Relaxed structures: SiC

Biaxial strain was applied to SiC in the (10-10) plane. Positive strain is tensile. The atoms and the rest of the lattice relaxed, so that the only stress is the imposed one.

SiC (P63mc), -1% biaxial strain in the (10-10) plane, relaxed in PBE (Quantum ESPRESSO):
{"group": "Cmc2_1", "cell": {"a": 3.063, "b": 5.376, "c": 15.028}, "sites": [["C", "4a", 0, 0.0032, 0.1258], ["C", "4a", 0, 0.3343, 0.9586], ["C", "4a", 0, 0.3344, 0.2921], ["Si", "4a", 0, 0.0022, 0.0002], ["Si", "4a", 0, 0.3334, 0.8334], ["Si", "4a", 0, 0.3353, 0.1669]]}

SiC (P63mc), +1% biaxial strain in the (10-10) plane, relaxed in PBE (Quantum ESPRESSO):
{"group": "Cmc2_1", "cell": {"a": 3.125, "b": 5.342, "c": 15.332}, "sites": [["C", "4a", 0, 0.003, 0.6255], ["C", "4a", 0, 0.3323, 0.2919], ["C", "4a", 0, 0.3324, 0.9584], ["Si", "4a", 0, 0.002, 0.5004], ["Si", "4a", 0, 0.3315, 0.1671], ["Si", "4a", 0, 0.3332, 0.8336]]}

SiC (P63mc), +2% biaxial strain in the (10-10) plane, relaxed in PBE (Quantum ESPRESSO):
{"group": "Cmc2_1", "cell": {"a": 3.156, "b": 5.326, "c": 15.484}, "sites": [["C", "4a", 0, 0.0057, 0.8745], ["C", "4a", 0, 0.3314, 0.2082], ["C", "4a", 0, 0.3315, 0.5417], ["Si", "4a", 0, 0.0039, 0.9996], ["Si", "4a", 0, 0.3298, 0.3328], ["Si", "4a", 0, 0.3332, 0.6663]]}

SiC (P63mc), +2% biaxial strain in the (10-10) plane, other dimensions held, relaxed in PBE (Quantum ESPRESSO):
{"group": "Cmc2_1", "cell": {"a": 3.156, "b": 5.358, "c": 15.484}, "sites": [["C", "4a", 0, 0.0043, 0.8745], ["C", "4a", 0, 0.3319, 0.2081], ["C", "4a", 0, 0.332, 0.5416], ["Si", "4a", 0, 0.0029, 0.9996], ["Si", "4a", 0, 0.3307, 0.3329], ["Si", "4a", 0, 0.3332, 0.6664]]}
